Relaxed structures: Pt2Cu3Zn3

One point defect at a time was put into Pt2Cu3Zn3: Zn vacancy (site 2 of 3); Cu-on-Pt antisite. The perfect cell has 32 atoms. Its lattice was held, and the atoms relaxed.

A neutral Zn vacancy (site 2 of 3) in Pt2Cu3Zn3 (Pmmm), 32-atom cell, relaxed in r2SCAN:
{"group": "Fmmm", "cell": {"a": 7.593, "b": 14.716, "c": 15.044}, "sites": [["Cu", "16j", 0.25, 0.25, 0.125], ["Cu", "16k", 0.25, 0.1258, 0.25], ["Cu", "16o", 0.2459, 0.1272, 0.5], ["Pt", "16m", 0, 0.1232, 0.1249], ["Pt", "16m", 0, 0.1254, 0.3748], ["Zn", "4a", 0, 0, 0], ["Zn", "8c", 0, 0.25, 0.25], ["Zn", "8h", 0, 0.25, 0], ["Zn", "8i", 0, 0, 0.2501], ["Zn", "16n", 0.2394, 0, 0.3813]]}

A neutral Zn vacancy (site 2 of 3) in Pt2Cu3Zn3 (Pmmm), 32-atom cell, relaxed in PBEsol:
{"group": "Fmmm", "cell": {"a": 7.537, "b": 14.692, "c": 14.972}, "sites": [["Cu", "16j", 0.25, 0.25, 0.1251], ["Cu", "16k", 0.25, 0.1257, 0.25], ["Cu", "16o", 0.2461, 0.1272, 0.5], ["Pt", "16m", 0, 0.1233, 0.1249], ["Pt", "16m", 0, 0.1255, 0.3749], ["Zn", "4a", 0, 0, 0], ["Zn", "8c", 0, 0.25, 0.25], ["Zn", "8h", 0, 0.2499, 0], ["Zn", "8i", 0, 0, 0.2501], ["Zn", "16n", 0.2395, 0, 0.3815]]}

A neutral Cu-on-Pt antisite in Pt2Cu3Zn3 (Pmmm), 32-atom cell, relaxed in r2SCAN:
{"group": "Fmm2", "cell": {"a": 7.593, "b": 15.044, "c": 14.716}, "sites": [["Cu", "4a", 0, 0, 0.8768], ["Cu", "8b", 0.25, 0.25, 0.4997], ["Cu", "8d", 0.2476, 0, 0.9987], ["Cu", "16e", 0.2467, 0.1232, 0.8767], ["Cu", "16e", 0.2499, 0.1249, 0.6227], ["Pt", "4a", 0, 0, 0.1242], ["Pt", "4a", 0, 0, 0.3749], ["Pt", "4a", 0, 0, 0.627], ["Pt", "8c", 0, 0.2492, 0.8745], ["Pt", "8c", 0, 0.25, 0.6254], ["Zn", "8b", 0.25, 0.25, 0.2501], ["Zn", "8c", 0, 0.1242, 0.7508], ["Zn", "8c", 0, 0.1246, 0.9997], ["Zn", "8c", 0, 0.1249, 0.25], ["Zn", "8c", 0, 0.1249, 0.4999], ["Zn", "8d", 0.249, 0, 0.7508]]}

A neutral Cu-on-Pt antisite in Pt2Cu3Zn3 (Pmmm), 32-atom cell, relaxed in PBEsol:
{"group": "Fmm2", "cell": {"a": 7.537, "b": 14.972, "c": 14.692}, "sites": [["Cu", "4a", 0, 0, 0.8767], ["Cu", "8b", 0.25, 0.25, 0.4997], ["Cu", "8d", 0.2476, 0, 0.9988], ["Cu", "16e", 0.2467, 0.1233, 0.8768], ["Cu", "16e", 0.2499, 0.1249, 0.6228], ["Pt", "4a", 0, 0, 0.1244], ["Pt", "4a", 0, 0, 0.375], ["Pt", "4a", 0, 0, 0.6266], ["Pt", "8c", 0, 0.2494, 0.8746], ["Pt", "8c", 0, 0.25, 0.6253], ["Zn", "8b", 0.25, 0.25, 0.2501], ["Zn", "8c", 0, 0.1242, 0.7508], ["Zn", "8c", 0, 0.1245, 0.9996], ["Zn", "8c", 0, 0.1249, 0.25], ["Zn", "8c", 0, 0.1249, 0.4998], ["Zn", "8d", 0.2487, 0, 0.7509]]}
